Relaxed structures: InGaAl2O6

The amount of N in InGaAl2O6 was varied, by putting it in place of one O atom (3-fold site) in cells of 20 and 10 atoms. In each cell the atoms and the lattice relaxed.

N substituting for O (3-fold site) in InGaAl2O6 (R3), 8.33% N, spin-polarized, relaxed in PBE (VASP):
20
Lattice="-5.082 0.0137 -0.0245 2.5529 -4.4195 -0.0003 2.5887 -1.452 9.0319" pbc="T T T"
In -2.505 -1.428 0.443
O -0.882 -4.094 1.121
O 1.524 -3.158 1.075
O -0.508 -1.538 1.113
Al 2.571 -4.403 2.054
Ga 0.02 -2.921 2.597
O 1.001 -4.504 3.282
O -1.836 -2.96 3.283
O 0.907 -1.311 3.304
Al -2.526 -1.439 4.236
In 2.562 -4.399 4.981
O -0.522 -4.476 5.542
O 1.628 -2.633 5.639
O -1.053 -1.686 5.582
Al -0.009 -2.942 6.543
Ga -2.518 -1.463 7.094
N 0.935 -4.282 7.786
O -1.534 -3.053 7.791
O 0.715 -1.489 7.818
Al 2.624 -4.399 8.788

N substituting for O (3-fold site) in InGaAl2O6 (R3), 16.7% N, spin-polarized, relaxed in PBE (VASP):
10
Lattice="-5.1008 0.0286 -0.0472 2.575 -4.4489 0.0027 2.5841 1.4854 4.5507" pbc="T T T"
In -2.522 -1.421 0.424
O 1.532 -3.18 1.057
O -0.525 -1.543 1.054
O -3.459 0.327 1.133
Al -0.02 0.003 2.05
Ga 0.021 -2.955 2.614
O 3.265 -2.986 3.329
N 0.928 -1.359 3.294
O -1.547 -0.099 3.275
Al 2.62 -1.461 4.301
